Relaxed structures: AgSnBi

Films of AgSnBi with (11-20) faces were cut to different thicknesses. Each has the bulk's composition, and bare surfaces. Indices refer to the conventional cell of the ordered crystal (R-3m). The in-plane lattice was held at the bulk's, and all atoms relaxed.

The (11-20) surface of AgSnBi (R-3m), 4.5 Å film, relaxed in r2SCAN:
12
Lattice="10.3555 0.074 0 -2.0181 7.5464 0 0 0 15.2395" pbc="T T F"
Sn 6.696 3.159 6.227
Sn 1.641 4.462 6.227
Bi 0.777 1.556 6.76
Bi 7.56 6.064 6.76
Ag 3.567 2.61 7.208
Ag 4.771 5.011 7.208
Ag 5.78 1.238 8.031
Ag 2.557 6.383 8.031
Bi 8.569 2.291 8.48
Bi -0.232 5.329 8.48
Sn 2.65 0.688 9.013
Sn 5.687 6.932 9.013

The (11-20) surface of AgSnBi (R-3m), 4.5 Å film, relaxed in PBEsol:
12
Lattice="10.0095 0 0 -2.0043 7.4946 0 0 0 15.2395" pbc="T T F"
Sn 6.413 3.04 6.222
Sn 1.592 4.454 6.222
Bi 0.718 1.521 6.731
Bi 7.287 5.974 6.731
Ag 3.442 2.539 7.119
Ag 4.563 4.955 7.119
Ag 5.565 1.208 8.12
Ag 2.44 6.287 8.12
Bi 8.289 2.227 8.509
Bi -0.284 5.268 8.509
Sn 2.595 0.707 9.018
Sn 5.411 6.788 9.018

The (11-20) surface of AgSnBi (R-3m), 6.7 Å film, relaxed in r2SCAN:
18
Lattice="10.3555 0.074 0 -2.0181 7.5464 0 0 0 17.4791" pbc="T T F"
Bi 0.905 1.87 6.399
Bi 7.432 5.751 6.399
Sn 6.524 3.004 6.749
Sn 1.813 4.616 6.749
Ag 3.776 2.483 7.29
Ag 4.562 5.137 7.29
Sn 2.216 0.629 8.74
Ag 5.854 1.186 8.74
Bi 9.012 2.251 8.74
Bi -0.674 5.37 8.74
Ag 2.484 6.434 8.74
Sn 6.121 6.992 8.74
Ag 3.776 2.483 10.189
Ag 4.562 5.137 10.189
Sn 6.524 3.004 10.731
Sn 1.813 4.616 10.731
Bi 0.905 1.87 11.08
Bi 7.432 5.751 11.08

The (11-20) surface of AgSnBi (R-3m), 6.7 Å film, relaxed in PBEsol:
18
Lattice="10.0095 0 0 -2.0043 7.4946 0 0 0 17.4791" pbc="T T F"
Bi 0.847 1.764 6.384
Bi 7.158 5.73 6.384
Sn 6.328 2.939 6.743
Sn 1.677 4.556 6.743
Ag 3.594 2.452 7.252
Ag 4.411 5.043 7.252
Sn 2.235 0.566 8.74
Ag 5.588 1.196 8.74
Bi 8.789 2.176 8.74
Bi -0.784 5.318 8.74
Ag 2.417 6.298 8.74
Sn 5.77 6.929 8.74
Ag 3.594 2.452 10.227
Ag 4.411 5.043 10.227
Sn 6.328 2.939 10.736
Sn 1.677 4.556 10.736
Bi 0.847 1.764 11.095
Bi 7.158 5.73 11.095
